Relaxed structures: CaV2O5

In CaV2O5, every V atom was replaced by Mn, Nb or Mo. Each began in the structure of CaV2O5, and the atoms and the lattice relaxed within its symmetry.

CaV2O5 (Pmmn), spin-polarized, not the ground state, relaxed in r2SCAN (VASP):
{"group": "Pmmn", "origin": 2, "cell": {"a": 3.577, "b": 11.305, "c": 4.961}, "sites": [["Ca", "2a", 0.25, 0.25, 0.1498], ["O", "2b", 0.25, 0.75, 0.5487], ["O", "4e", 0.25, 0.0744, 0.4678], ["O", "4e", 0.25, 0.6234, 0.0588], ["V", "4e", 0.25, 0.5965, 0.3876]]}

CaV2O5 (Pmmn), spin-polarized, not the ground state, relaxed in PBEsol (GPAW):
{"group": "Pmmn", "origin": 2, "cell": {"a": 3.566, "b": 11.273, "c": 4.944}, "sites": [["Ca", "2a", 0.25, 0.25, 0.148], ["O", "2b", 0.25, 0.75, 0.5551], ["O", "4e", 0.25, 0.0741, 0.468], ["O", "4e", 0.25, 0.6243, 0.0604], ["V", "4e", 0.25, 0.5972, 0.389]]}

CaMn2O5 (Pmmn), spin-polarized, not the ground state, relaxed in r2SCAN (VASP):
{"group": "Pmmn", "origin": 2, "cell": {"a": 3.729, "b": 11.609, "c": 3.852}, "sites": [["Ca", "2a", 0.25, 0.25, 0.0473], ["Mn", "4e", 0.25, 0.591, 0.4533], ["O", "2b", 0.25, 0.75, 0.5164], ["O", "4e", 0.25, 0.0748, 0.4847], ["O", "4e", 0.25, 0.6109, 0.0026]]}

CaMn2O5 (Pmmn), spin-polarized, not the ground state, relaxed in PBEsol (GPAW):
{"group": "Pmmn", "origin": 2, "cell": {"a": 3.711, "b": 11.555, "c": 3.923}, "sites": [["Ca", "2a", 0.25, 0.25, 0.0609], ["Mn", "4e", 0.25, 0.5917, 0.4459], ["O", "2b", 0.25, 0.75, 0.5249], ["O", "4e", 0.25, 0.0758, 0.4773], ["O", "4e", 0.25, 0.6126, 0.009]]}

CaMo2O5 (Pmmn), relaxed in r2SCAN (VASP):
{"group": "Pmmn", "origin": 2, "cell": {"a": 3.348, "b": 11.844, "c": 5.256}, "sites": [["Ca", "2a", 0.25, 0.25, 0.062], ["Mo", "4e", 0.25, 0.5884, 0.4711], ["O", "2b", 0.25, 0.75, 0.6114], ["O", "4e", 0.25, 0.0817, 0.3177], ["O", "4e", 0.25, 0.6375, 0.1523]]}

CaMo2O5 (Pmmn), relaxed in PBEsol (GPAW):
{"group": "Pmmn", "origin": 2, "cell": {"a": 3.322, "b": 11.775, "c": 5.222}, "sites": [["Ca", "2a", 0.25, 0.25, 0.0634], ["Mo", "4e", 0.25, 0.5885, 0.4699], ["O", "2b", 0.25, 0.75, 0.6103], ["O", "4e", 0.25, 0.0804, 0.3183], ["O", "4e", 0.25, 0.6385, 0.151]]}

CaMn2O5 (Pmmn), held on the lattice of CaV2O5, spin-polarized, relaxed in r2SCAN (VASP):
{"group": "Pmmn", "origin": 2, "cell": {"a": 3.577, "b": 11.307, "c": 4.962}, "sites": [["Ca", "2a", 0.25, 0.25, 0.0542], ["Mn", "4e", 0.25, 0.5993, 0.4593], ["O", "2b", 0.25, 0.75, 0.6003], ["O", "4e", 0.25, 0.0753, 0.4483], ["O", "4e", 0.25, 0.6282, 0.1223]]}

CaMn2O5 (Pmmn), held on the lattice of CaV2O5, spin-polarized, relaxed in PBEsol (GPAW):
{"group": "Pmmn", "origin": 2, "cell": {"a": 3.566, "b": 11.273, "c": 4.944}, "sites": [["Ca", "2a", 0.25, 0.25, 0.0548], ["Mn", "4e", 0.25, 0.5997, 0.4604], ["O", "2b", 0.25, 0.75, 0.6032], ["O", "4e", 0.25, 0.0761, 0.4418], ["O", "4e", 0.25, 0.6292, 0.1241]]}
